Relaxed structures: In2GaAl3Sb6

In In2GaAl3Sb6, one Al atom in 6 (site 1 of 2) was replaced by Zn, Ge or Sn. All runs used one cell of 24 atoms, in which the atoms and the lattice relaxed.

In2GaAl3Sb6 (Pmm2), relaxed in r2SCAN:
{"group": "Pmm2", "cell": {"a": 4.448, "b": 13.347, "c": 6.293}, "sites": [["Al", "1d", 0.5, 0.5, 0.4989], ["Al", "2g", 0, 0.3381, 0.9995], ["Ga", "1a", 0, 0, 0.0014], ["In", "2h", 0.5, 0.1699, 0.5003], ["Sb", "1b", 0, 0.5, 0.7417], ["Sb", "1c", 0.5, 0, 0.2361], ["Sb", "2g", 0, 0.168, 0.7715], ["Sb", "2h", 0.5, 0.3419, 0.2396]]}

Zn substituting for Al (site 1 of 2) in In2GaAl3Sb6 (Pmm2), 1 in 6, relaxed in r2SCAN:
24
Lattice="-4.434 -0.0028 -6.3356 4.434 -0.0028 -6.3356 0 -13.228 -0.0059" pbc="T T T"
Al 0 -4.48 -12.624
Al -2.191 -6.594 -9.494
Al 2.191 -6.594 -9.494
In -2.184 -2.28 -9.495
In 2.184 -2.28 -9.495
Sb 0 -6.588 -7.96
Sb 0 -11.004 -7.795
Sb 0 -2.264 -7.754
Al 0 -8.731 -6.355
Zn 0 -4.496 -6.317
Ga 0 -0.024 -6.349
Sb -2.213 -8.69 -4.829
Sb 2.213 -8.69 -4.829
Sb -2.186 -4.526 -4.839
Sb 2.186 -4.526 -4.839
Sb -2.212 -0.012 -4.849
Sb 2.212 -0.012 -4.849
In -2.219 -10.98 -3.182
In 2.219 -10.98 -3.182
Sb 0 -6.595 -1.647
Sb 0 -11.004 -1.458
Sb 0 -2.237 -1.462
Al 0 -8.737 -0.011
Ga 0 -0.015 0.001

Zn substituting for Al (site 1 of 2) in In2GaAl3Sb6 (Pmm2), 1 in 6, relaxed in PBEsol:
24
Lattice="-4.4161 -0.0038 -6.3046 4.4161 -0.0038 -6.3046 0 -13.158 -0.0079" pbc="T T T"
Al 0 -4.459 -12.559
Ga 0 -0.025 -12.608
Al -2.181 -6.557 -9.446
Al 2.181 -6.557 -9.446
In -2.172 -2.27 -9.449
In 2.172 -2.27 -9.449
Sb 0 -6.545 -7.916
Sb 0 -10.951 -7.76
Sb 0 -2.264 -7.712
Al 0 -8.687 -6.326
Zn 0 -4.476 -6.287
Ga 0 -0.03 -6.317
Sb -2.204 -8.644 -4.806
Sb 2.204 -8.644 -4.806
Sb -2.168 -4.499 -4.823
Sb 2.168 -4.499 -4.823
Sb -2.203 -0.013 -4.824
Sb 2.203 -0.013 -4.824
In -2.21 -10.922 -3.167
In 2.21 -10.922 -3.167
Sb 0 -6.557 -1.642
Sb 0 -10.947 -1.455
Sb 0 -2.226 -1.461
Al 0 -8.689 -0.012

Ge substituting for Al (site 1 of 2) in In2GaAl3Sb6 (Pmm2), 1 in 6, relaxed in r2SCAN:
24
Lattice="-4.4615 0.0003 -6.297 4.4615 0.0003 -6.297 0 -13.4206 0.0006" pbc="T T T"
Ga 0 -13.413 -12.582
In -2.222 -11.138 -9.442
In 2.222 -11.138 -9.442
In -2.228 -2.266 -9.444
In 2.228 -2.266 -9.444
Sb 0 -6.767 -7.931
Sb 0 -11.157 -7.731
Sb 0 -2.222 -7.729
Ga 0 -13.399 -6.283
Al 0 -8.898 -6.29
Ge 0 -4.549 -6.289
Sb -2.233 -13.414 -4.808
Sb 2.233 -13.414 -4.808
Sb -2.234 -8.836 -4.791
Sb 2.234 -8.836 -4.791
Sb -2.285 -4.585 -4.765
Sb 2.285 -4.585 -4.765
Al -2.232 -6.723 -3.161
Al 2.232 -6.723 -3.161
Sb 0 -6.715 -1.636
Sb 0 -11.166 -1.445
Sb 0 -2.248 -1.444
Al 0 -8.889 -0.009
Al 0 -4.537 -0.036

Ge substituting for Al (site 1 of 2) in In2GaAl3Sb6 (Pmm2), 1 in 6, relaxed in PBEsol:
24
Lattice="-4.445 0.001 -6.2641 4.445 0.001 -6.2641 0 -13.365 0.0022" pbc="T T T"
Ga 0 -13.354 -12.511
In -2.214 -11.091 -9.39
In 2.214 -11.091 -9.39
Sb 0 -6.728 -7.886
Sb 0 -11.113 -7.689
Sb 0 -2.214 -7.694
Al 0 -8.859 -6.254
Ge 0 -4.525 -6.259
Ga 0 -13.345 -6.246
Sb -2.225 -13.358 -4.779
Sb 2.225 -13.358 -4.779
Sb -2.227 -8.802 -4.763
Sb 2.227 -8.802 -4.763
Sb -2.27 -4.564 -4.744
Sb 2.27 -4.564 -4.744
Al -2.223 -6.693 -3.142
Al 2.223 -6.693 -3.142
In -2.223 -2.258 -3.132
In 2.223 -2.258 -3.132
Sb 0 -6.69 -1.626
Sb 0 -11.123 -1.438
Sb 0 -2.234 -1.436
Al 0 -8.854 -0.008
Al 0 -4.517 -0.039

Sn substituting for Al (site 1 of 2) in In2GaAl3Sb6 (Pmm2), 1 in 6, relaxed in r2SCAN:
24
Lattice="-4.477 0.0007 -6.3334 4.477 0.0007 -6.3334 0 -13.5412 0.0016" pbc="T T T"
Ga 0 -13.529 -12.648
Sb 0 -6.959 -8.032
Sb 0 -11.248 -7.803
Sb 0 -2.098 -7.832
Sn 0 -4.582 -6.356
Ga 0 -13.453 -6.321
Al 0 -9.025 -6.329
Sb -2.228 -13.516 -4.843
Sb 2.228 -13.516 -4.843
Sb -2.233 -8.933 -4.83
Sb 2.233 -8.933 -4.83
Sb -2.367 -4.628 -4.702
Sb 2.367 -4.628 -4.702
In -2.234 -11.238 -3.166
In 2.234 -11.238 -3.166
Al -2.227 -6.829 -3.182
Al 2.227 -6.829 -3.182
In -2.218 -2.242 -3.167
In 2.218 -2.242 -3.167
Sb 0 -6.788 -1.631
Sb 0 -11.27 -1.446
Sb 0 -2.273 -1.428
Al 0 -8.981 -0.009
Al 0 -4.587 -0.031

Sn substituting for Al (site 1 of 2) in In2GaAl3Sb6 (Pmm2), 1 in 6, relaxed in PBEsol:
24
Lattice="-4.4579 0.0015 -6.3042 4.4579 0.0015 -6.3042 0 -13.4836 0.0031" pbc="T T T"
Ga 0 -13.468 -12.587
Sb 0 -6.912 -7.99
Sb 0 -11.204 -7.766
Sb 0 -2.1 -7.8
Ga 0 -13.402 -6.287
Al 0 -8.983 -6.296
Sn 0 -4.559 -6.319
Sb -2.221 -13.457 -4.818
Sb 2.221 -13.457 -4.818
Sb -2.227 -8.898 -4.805
Sb 2.227 -8.898 -4.805
Sb -2.358 -4.605 -4.682
Sb 2.358 -4.605 -4.682
Al -2.214 -6.798 -3.166
Al 2.214 -6.798 -3.166
In -2.206 -2.233 -3.155
In 2.206 -2.233 -3.155
In -2.224 -11.19 -3.149
In 2.224 -11.19 -3.149
Sb 0 -6.762 -1.621
Sb 0 -11.225 -1.439
Sb 0 -2.257 -1.423
Al 0 -8.945 -0.008
Al 0 -4.566 -0.041
